Relaxed structures: CdHg2S3

In CdHg2S3, a fraction x of the S atoms was replaced by Se. Every composition used one cell of 12 atoms with 6 of these sites, and the atoms and the lattice relaxed.

CdHg2S3 (Cmc21), relaxed in r2SCAN+D4 (our DFT code):
{"group": "Cmc2_1", "cell": {"a": 12.493, "b": 7.216, "c": 6.797}, "sites": [["Cd", "4a", 0, 0.3333, 0.0013], ["Hg", "8b", 0.1665, 0.1676, 0.5003], ["S", "4a", 0, 0.3363, 0.3746], ["S", "8b", 0.1655, 0.1671, 0.8775]]}

CdHg2S3 (Cmc21), relaxed in AM05 (SIESTA):
{"group": "Cmc2_1", "cell": {"a": 12.497, "b": 7.215, "c": 6.683}, "sites": [["Cd", "4a", 0, 0.3322, 0.0018], ["Hg", "8b", 0.166, 0.168, 0.5025], ["S", "4a", 0, 0.3361, 0.6224], ["S", "8b", 0.1663, 0.1664, 0.1196]]}

Cd2Hg4SeS5 (Cm), relaxed in PBEsol (our DFT code):
{"group": "Cm", "cell": {"a": 7.228, "b": 12.517, "c": 6.818, "beta": 90.01}, "sites": [["Cd", "2a", 0.1666, 0.5, 0.4857], ["Cd", "2a", 0.323, 0, 0.0052], ["Hg", "4b", 0.1674, 0.1665, 0.5028], ["Hg", "4b", 0.3378, 0.3286, 0.0043], ["S", "2a", 0.3323, 0, 0.3754], ["S", "4b", 0.1673, 0.1657, 0.8768], ["S", "4b", 0.3345, 0.3326, 0.3781], ["Se", "2a", 0.1641, 0.5, 0.8728]]}

Cd2Hg4SeS5 (Cm), relaxed in r2SCAN+D4 (our DFT code):
{"group": "Cm", "cell": {"a": 7.265, "b": 12.574, "c": 6.85, "beta": 90.01}, "sites": [["Cd", "2a", 0.1667, 0.5, 0.4859], ["Cd", "2a", 0.3231, 0, 0.0052], ["Hg", "4b", 0.1676, 0.1666, 0.5029], ["Hg", "4b", 0.3374, 0.3287, 0.0041], ["S", "2a", 0.3327, 0, 0.3752], ["S", "4b", 0.1672, 0.1655, 0.8769], ["S", "4b", 0.3347, 0.3327, 0.3781], ["Se", "2a", 0.1637, 0.5, 0.8726]]}

Cd2Hg4SeS5 (Cm), relaxed in AM05 (SIESTA):
{"group": "Cm", "cell": {"a": 7.271, "b": 12.572, "c": 6.733, "beta": 90.04}, "sites": [["Cd", "2a", 0.1674, 0.5, 0.4841], ["Cd", "2a", 0.321, 0, 0.0024], ["Hg", "4b", 0.1677, 0.1661, 0.4991], ["Hg", "4b", 0.3382, 0.3285, 0.0012], ["S", "2a", 0.3329, 0, 0.3784], ["S", "4b", 0.1664, 0.1662, 0.8792], ["S", "4b", 0.3351, 0.3323, 0.3809], ["Se", "2a", 0.1637, 0.5, 0.8772]]}

Cd2Hg4Se3S3 (P1), relaxed in r2SCAN (our DFT code):
12
Lattice="6.406 -3.6996 -0.0008 6.4019 3.6925 -0.0013 -0.0011 -0.0005 6.9756" pbc="T T T"
Hg 8.479 -2.494 0.061
Hg 4.268 -2.388 0.06
S 8.501 2.444 0.844
S 6.405 -1.189 0.863
Se 4.304 2.447 0.857
Cd 6.404 -1.161 3.41
Hg 8.477 2.415 3.417
Hg 4.328 2.415 3.543
Se 8.5 -2.479 4.351
Se 4.284 -2.439 4.351
S 6.426 1.193 4.362
Cd 6.467 1.191 6.912

Cd2Hg4Se3S3 (P1), relaxed in PBEsol (our DFT code):
12
Lattice="6.3472 -3.6666 -0.0006 6.3455 3.6637 -0.0013 -0.001 -0.0007 6.9172" pbc="T T T"
Hg 8.395 -2.474 0.06
Hg 4.229 -2.363 0.06
Se 4.261 2.429 0.848
S 8.425 2.427 0.839
S 6.345 -1.178 0.856
Cd 6.348 -1.147 3.382
Hg 8.4 2.397 3.388
Hg 4.296 2.396 3.508
Se 8.427 -2.456 4.315
Se 4.245 -2.419 4.316
S 6.371 1.187 4.327
Cd 6.409 1.182 6.857

Cd2Hg4Se3S3 (P1), relaxed in r2SCAN+D4 (our DFT code):
12
Lattice="6.3801 -3.6844 -0.0007 6.3761 3.6775 -0.0013 -0.0011 -0.0006 6.9502" pbc="T T T"
Hg 8.443 -2.484 0.061
Hg 4.251 -2.378 0.06
S 8.467 2.434 0.841
S 6.379 -1.184 0.861
Se 4.286 2.437 0.854
Cd 6.379 -1.156 3.397
Hg 8.443 2.405 3.402
Hg 4.312 2.406 3.53
Se 8.466 -2.469 4.336
Se 4.266 -2.428 4.336
S 6.401 1.188 4.347
Cd 6.44 1.186 6.886

Cd2Hg4Se3S3 (P1), relaxed in AM05 (SIESTA):
12
Lattice="6.3895 -3.6864 -0.0032 6.38 3.6699 -0.006 -0.005 -0.0027 6.8349" pbc="T T T"
Hg 8.435 -2.487 0.069
Hg 4.262 -2.363 0.071
S 6.388 -1.194 0.828
Se 4.278 2.439 0.81
S 8.49 2.435 0.808
Cd 6.386 -1.16 3.361
Hg 8.431 2.38 3.361
Hg 4.325 2.39 3.473
Se 4.262 -2.439 4.241
Se 2.096 1.206 4.241
S 6.398 1.186 4.261
Cd 6.452 1.182 6.8

Cd2Hg4Se5S (Cm), relaxed in PBEsol (our DFT code):
{"group": "Cm", "cell": {"a": 7.436, "b": 12.874, "c": 7.022, "beta": 90.0}, "sites": [["Cd", "2a", 0.1562, 0.5, 0.5026], ["Cd", "2a", 0.3336, 0, 0.9834], ["Hg", "4b", 0.1724, 0.1618, 0.5029], ["Hg", "4b", 0.3325, 0.3335, 0.0014], ["S", "2a", 0.3356, 0, 0.6237], ["Se", "2a", 0.1606, 0.5, 0.1264], ["Se", "4b", 0.1689, 0.1639, 0.1237], ["Se", "4b", 0.3331, 0.3343, 0.6225]]}

Cd2Hg4Se5S (Cm), relaxed in r2SCAN+D4 (our DFT code):
{"group": "Cm", "cell": {"a": 7.467, "b": 12.931, "c": 7.054, "beta": 90.02}, "sites": [["Cd", "2a", 0.1568, 0.5, 0.4979], ["Cd", "2a", 0.3336, 0, 0.0169], ["Hg", "4b", 0.1724, 0.1621, 0.4971], ["Hg", "4b", 0.3322, 0.3333, 0.9981], ["S", "2a", 0.3361, 0, 0.3764], ["Se", "2a", 0.1603, 0.5, 0.8737], ["Se", "4b", 0.1688, 0.1637, 0.8763], ["Se", "4b", 0.3331, 0.3344, 0.3774]]}

Cd2Hg4Se5S (Cm), relaxed in AM05 (SIESTA):
{"group": "Cm", "cell": {"a": 7.467, "b": 12.959, "c": 6.939, "beta": 90.03}, "sites": [["Cd", "2a", 0.1677, 0.5, 0.0127], ["Cd", "2a", 0.3446, 0, 0.4943], ["Hg", "4b", 0.1681, 0.1661, 0.997], ["Hg", "4b", 0.3259, 0.3388, 0.4945], ["S", "2a", 0.1651, 0.5, 0.3776], ["Se", "2a", 0.3386, 0, 0.8765], ["Se", "4b", 0.1662, 0.1661, 0.3808], ["Se", "4b", 0.3318, 0.3352, 0.8787]]}

CdHg2Se3 (Cmc21), relaxed in PBEsol (our DFT code):
{"group": "Cmc2_1", "cell": {"a": 12.967, "b": 7.489, "c": 7.074}, "sites": [["Cd", "4a", 0, 0.3336, 0.0013], ["Hg", "8b", 0.1665, 0.1674, 0.5009], ["Se", "4a", 0, 0.3355, 0.3745], ["Se", "8b", 0.1658, 0.1671, 0.877]]}

CdHg2Se3 (Cmc21), relaxed in r2SCAN+D4 (our DFT code):
{"group": "Cmc2_1", "cell": {"a": 13.02, "b": 7.52, "c": 7.109}, "sites": [["Cd", "4a", 0, 0.3335, 0.0015], ["Hg", "8b", 0.1666, 0.1676, 0.501], ["Se", "4a", 0, 0.3358, 0.3742], ["Se", "8b", 0.1656, 0.167, 0.8769]]}

CdHg2Se3 (Cmc21), relaxed in AM05 (SIESTA):
{"group": "Cmc2_1", "cell": {"a": 13.059, "b": 7.53, "c": 6.985}, "sites": [["Cd", "4a", 0, 0.3327, 0.0022], ["Hg", "8b", 0.166, 0.1679, 0.5017], ["Se", "4a", 0, 0.3352, 0.6227], ["Se", "8b", 0.1664, 0.1665, 0.1201]]}
